Relaxed structures: LuH2

In LuH2, one H atom in 16 was replaced by C, N or F. All runs used one cell of 24 atoms, in which the atoms and the lattice relaxed.

LuH2 (Fm-3m), relaxed in r2SCAN (VASP):
{"group": "Fm-3m", "cell": {"a": 5.003}, "sites": [["H", "8c", 0.25, 0.25, 0.25], ["Lu", "4a", 0, 0, 0]]}

C substituting for H in LuH2 (Fm-3m), 1 in 16, relaxed in r2SCAN (VASP):
{"group": "F-43m", "cell": {"a": 10.143}, "sites": [["C", "4d", 0.25, 0.25, 0.75], ["H", "4a", 0, 0, 0], ["H", "4b", 0, 0, 0.5], ["H", "4c", 0.25, 0.25, 0.25], ["H", "24f", 0, 0, 0.2446], ["H", "24g", 0.0089, 0.25, 0.25], ["Lu", "16e", 0.1255, 0.1255, 0.6255], ["Lu", "16e", 0.1293, 0.1293, 0.1293]]}

C substituting for H in LuH2 (Fm-3m), 1 in 16, relaxed in PBEsol (GPAW):
{"group": "F-43m", "cell": {"a": 10.045}, "sites": [["C", "4d", 0.25, 0.25, 0.75], ["H", "4a", 0, 0, 0], ["H", "4b", 0, 0, 0.5], ["H", "4c", 0.25, 0.25, 0.25], ["H", "24f", 0, 0, 0.2458], ["H", "24g", 0.0079, 0.25, 0.25], ["Lu", "16e", 0.1253, 0.1253, 0.6253], ["Lu", "16e", 0.1287, 0.1287, 0.1287]]}

N substituting for H in LuH2 (Fm-3m), 1 in 16, relaxed in r2SCAN (VASP):
{"group": "F-43m", "cell": {"a": 10.104}, "sites": [["H", "4a", 0, 0, 0], ["H", "4b", 0, 0, 0.5], ["H", "4c", 0.25, 0.25, 0.25], ["H", "24f", 0, 0, 0.2439], ["H", "24g", 0.0064, 0.25, 0.25], ["Lu", "16e", 0.1264, 0.1264, 0.6264], ["Lu", "16e", 0.1291, 0.1291, 0.1291], ["N", "4d", 0.25, 0.25, 0.75]]}

N substituting for H in LuH2 (Fm-3m), 1 in 16, relaxed in PBEsol (GPAW):
{"group": "F-43m", "cell": {"a": 10.016}, "sites": [["H", "4a", 0, 0, 0], ["H", "4b", 0, 0, 0.5], ["H", "4c", 0.25, 0.25, 0.25], ["H", "24f", 0, 0, 0.2458], ["H", "24g", 0.0067, 0.25, 0.25], ["Lu", "16e", 0.1268, 0.1268, 0.6268], ["Lu", "16e", 0.1279, 0.1279, 0.1279], ["N", "4d", 0.25, 0.25, 0.75]]}

F substituting for H in LuH2 (Fm-3m), 1 in 16, relaxed in r2SCAN (VASP):
{"group": "F-43m", "cell": {"a": 10.074}, "sites": [["F", "4d", 0.25, 0.25, 0.75], ["H", "4a", 0, 0, 0], ["H", "4b", 0, 0, 0.5], ["H", "4c", 0.25, 0.25, 0.25], ["H", "24f", 0, 0, 0.2482], ["H", "24g", 0.0014, 0.25, 0.75], ["Lu", "16e", 0.1207, 0.1207, 0.6207], ["Lu", "16e", 0.126, 0.126, 0.126]]}

F substituting for H in LuH2 (Fm-3m), 1 in 16, relaxed in PBEsol (GPAW):
{"group": "F-43m", "cell": {"a": 9.99}, "sites": [["F", "4d", 0.25, 0.25, 0.75], ["H", "4a", 0, 0, 0], ["H", "4b", 0, 0, 0.5], ["H", "4c", 0.25, 0.25, 0.25], ["H", "24f", 0, 0, 0.2484], ["H", "24g", 0.0006, 0.25, 0.75], ["Lu", "16e", 0.1209, 0.1209, 0.6209], ["Lu", "16e", 0.1258, 0.1258, 0.1258]]}
